Relaxed structures: Ti2VCu

In Ti2VCu, a fraction x of the Ti atoms was replaced by Ta. Every composition used one cell of 8 atoms with 4 of these sites, and the atoms and the lattice relaxed.

Ti2VCu (P42/mmc), relaxed in BEEF-vdW (VASP):
{"group": "P4_2/mmc", "cell": {"a": 4.914, "c": 4.873}, "sites": [["Cu", "2c", 0, 0.5, 0], ["Ti", "4j", 0, 0.2538, 0.5], ["V", "2f", 0.5, 0.5, 0.25]]}

Ti2VCu (P42/mmc), relaxed in optB88-vdW (VASP):
{"group": "P4_2/mmc", "cell": {"a": 4.885, "c": 4.845}, "sites": [["Cu", "2c", 0, 0.5, 0], ["Ti", "4j", 0, 0.2539, 0.5], ["V", "2f", 0.5, 0.5, 0.25]]}

Ti2VCu (P42/mmc), relaxed in r2SCAN+D3(BJ) (our DFT code):
{"group": "P4_2/mmc", "cell": {"a": 4.837, "c": 4.804}, "sites": [["Cu", "2c", 0, 0.5, 0], ["Ti", "4j", 0, 0.2548, 0.5], ["V", "2f", 0.5, 0.5, 0.25]]}

Ti2VCu (P42/mmc), relaxed in HSE03 (our DFT code):
{"group": "P4_2/mmc", "cell": {"a": 4.886, "c": 4.827}, "sites": [["Cu", "2c", 0, 0.5, 0], ["Ti", "4j", 0, 0.2547, 0.5], ["V", "2f", 0.5, 0.5, 0.25]]}

TaTi3V2Cu2 (Pmm2), relaxed in PBEsol (our DFT code):
{"group": "Pmm2", "cell": {"a": 4.812, "b": 4.831, "c": 4.918}, "sites": [["Cu", "1b", 0, 0.5, 0.0055], ["Cu", "1c", 0.5, 0, 0.4953], ["Ta", "1a", 0, 0, 0.7446], ["Ti", "1a", 0, 0, 0.25], ["Ti", "2h", 0.5, 0.2533, 0.9982], ["V", "2f", 0.2491, 0.5, 0.5041]]}

TaTi3V2Cu2 (Pmm2), relaxed in BEEF-vdW (VASP):
{"group": "Pmm2", "cell": {"a": 4.881, "b": 4.909, "c": 4.998}, "sites": [["Cu", "1b", 0, 0.5, 0.0061], ["Cu", "1c", 0.5, 0, 0.4947], ["Ta", "1a", 0, 0, 0.7449], ["Ti", "1a", 0, 0, 0.2497], ["Ti", "2h", 0.5, 0.2528, 0.9974], ["V", "2f", 0.249, 0.5, 0.5049]]}

TaTi3V2Cu2 (Pmm2), relaxed in r2SCAN+D3(BJ) (our DFT code):
{"group": "Pmm2", "cell": {"a": 4.819, "b": 4.835, "c": 4.914}, "sites": [["Cu", "1b", 0, 0.5, 0.0055], ["Cu", "1c", 0.5, 0, 0.4954], ["Ta", "1a", 0, 0, 0.7442], ["Ti", "1a", 0, 0, 0.2501], ["Ti", "2h", 0.5, 0.2539, 0.9984], ["V", "2f", 0.2494, 0.5, 0.5039]]}

TaTiVCu (Ama2), relaxed in PBEsol (our DFT code):
{"group": "Ama2", "cell": {"a": 4.819, "b": 6.968, "c": 6.944}, "sites": [["Cu", "4b", 0.25, 0.2559, 0.2501], ["Ta", "4b", 0.25, 0.3756, 0.6285], ["Ti", "4b", 0.25, 0.1258, 0.8757], ["V", "4a", 0, 0, 0.4956]]}

TaTiVCu (Ama2), relaxed in BEEF-vdW (VASP):
{"group": "Ama2", "cell": {"a": 4.886, "b": 7.08, "c": 7.054}, "sites": [["Cu", "4b", 0.25, 0.2566, 0.2501], ["Ta", "4b", 0.25, 0.3764, 0.6287], ["Ti", "4b", 0.25, 0.126, 0.8762], ["V", "4a", 0, 0, 0.495]]}

TaTiVCu (Ama2), relaxed in optB88-vdW (VASP):
{"group": "Ama2", "cell": {"a": 4.86, "b": 7.052, "c": 7.022}, "sites": [["Cu", "4b", 0.25, 0.2576, 0.25], ["Ta", "4b", 0.25, 0.3764, 0.6288], ["Ti", "4b", 0.25, 0.1261, 0.8761], ["V", "4a", 0, 0, 0.4951]]}

TaTiVCu (Ama2), relaxed in r2SCAN+D3(BJ) (our DFT code):
{"group": "Ama2", "cell": {"a": 4.828, "b": 6.966, "c": 6.942}, "sites": [["Cu", "4b", 0.25, 0.2559, 0.25], ["Ta", "4b", 0.25, 0.3752, 0.6288], ["Ti", "4b", 0.25, 0.1257, 0.8755], ["V", "4a", 0, 0, 0.4957]]}

TaTiVCu (Ama2), relaxed in HSE06 (our DFT code):
{"group": "Ama2", "cell": {"a": 4.865, "b": 7.036, "c": 6.965}, "sites": [["Cu", "4b", 0.25, 0.2579, 0.2498], ["Ta", "4b", 0.25, 0.3773, 0.6312], ["Ti", "4b", 0.25, 0.126, 0.8756], ["V", "4a", 0, 0, 0.4934]]}

TaTiVCu (Ama2), relaxed in HSE03 (our DFT code):
{"group": "Ama2", "cell": {"a": 4.863, "b": 7.043, "c": 6.975}, "sites": [["Cu", "4b", 0.25, 0.2577, 0.2498], ["Ta", "4b", 0.25, 0.3772, 0.6308], ["Ti", "4b", 0.25, 0.1258, 0.8756], ["V", "4a", 0, 0, 0.4938]]}

Ta3TiV2Cu2 (Pmm2), spin-polarized, relaxed in PBEsol (our DFT code):
{"group": "Pmm2", "cell": {"a": 4.827, "b": 5.021, "c": 4.918}, "sites": [["Cu", "1a", 0, 0, 0.5074], ["Cu", "1d", 0.5, 0.5, 0.9939], ["Ta", "1c", 0.5, 0, 0.2517], ["Ta", "2g", 0, 0.2504, 0.0036], ["Ti", "1c", 0.5, 0, 0.7499], ["V", "2f", 0.249, 0.5, 0.495]]}

Ta3TiV2Cu2 (Pmm2), spin-polarized, relaxed in BEEF-vdW (VASP):
{"group": "Pmm2", "cell": {"a": 4.897, "b": 5.099, "c": 4.996}, "sites": [["Cu", "1a", 0, 0, 0.5079], ["Cu", "1d", 0.5, 0.5, 0.9935], ["Ta", "1c", 0.5, 0, 0.2506], ["Ta", "2g", 0, 0.25, 0.0044], ["Ti", "1c", 0.5, 0, 0.7504], ["V", "2f", 0.2483, 0.5, 0.4944]]}

Ta3TiV2Cu2 (Pmm2), spin-polarized, relaxed in r2SCAN+D3(BJ) (our DFT code):
{"group": "Pmm2", "cell": {"a": 4.85, "b": 5.017, "c": 4.921}, "sites": [["Cu", "1a", 0, 0, 0.5068], ["Cu", "1d", 0.5, 0.5, 0.9946], ["Ta", "1c", 0.5, 0, 0.2514], ["Ta", "2g", 0, 0.2504, 0.0031], ["Ti", "1c", 0.5, 0, 0.75], ["V", "2f", 0.2485, 0.5, 0.4955]]}

Ta2VCu (P42/mmc), spin-polarized, relaxed in PBEsol (our DFT code):
{"group": "P4_2/mmc", "cell": {"a": 5.009, "c": 4.852}, "sites": [["Cu", "2c", 0, 0.5, 0], ["Ta", "4j", 0, 0.2508, 0.5], ["V", "2f", 0.5, 0.5, 0.25]]}

Ta2VCu (P42/mmc), spin-polarized, relaxed in BEEF-vdW (VASP):
{"group": "P4_2/mmc", "cell": {"a": 5.086, "c": 4.922}, "sites": [["Cu", "2c", 0, 0.5, 0], ["Ta", "4j", 0, 0.2503, 0.5], ["V", "2f", 0.5, 0.5, 0.25]]}

Ta2VCu (P42/mmc), spin-polarized, relaxed in optB88-vdW (VASP):
{"group": "P4_2/mmc", "cell": {"a": 5.069, "c": 4.898}, "sites": [["Cu", "2c", 0, 0.5, 0], ["Ta", "4j", 0, 0.2505, 0.5], ["V", "2f", 0.5, 0.5, 0.25]]}

Ta2VCu (P42/mmc), spin-polarized, relaxed in r2SCAN+D3(BJ) (our DFT code):
{"group": "P4_2/mmc", "cell": {"a": 5.007, "c": 4.881}, "sites": [["Cu", "2c", 0, 0.5, 0], ["Ta", "4j", 0, 0.2508, 0.5], ["V", "2f", 0.5, 0.5, 0.25]]}

Ta2VCu (P42/mmc), spin-polarized, relaxed in HSE06 (our DFT code) (doubtful):
{"group": "P4_2/mmc", "cell": {"a": 5.036, "c": 5.021}, "sites": [["Cu", "2c", 0, 0.5, 0], ["Ta", "4j", 0, 0.2492, 0.5], ["V", "2f", 0.5, 0.5, 0.25]]}
